Relaxed structures: Pt2GeSi

In Pt2GeSi, every Si atom was replaced by Ni or Pb. Each began in the structure of Pt2GeSi, and the atoms and the lattice relaxed within its symmetry.

Pt2GeNi (Pmn21), held on the lattice of Pt2GeSi, relaxed in PBE (VASP):
{"group": "Pmn2_1", "cell": {"a": 3.665, "b": 5.805, "c": 6.059}, "sites": [["Ge", "2a", 0, 0.9059, 0.4219], ["Ni", "2a", 0, 0.4251, 0.0787], ["Pt", "2a", 0, 0.2638, 0.6834], ["Pt", "2a", 0, 0.7708, 0.816]]}
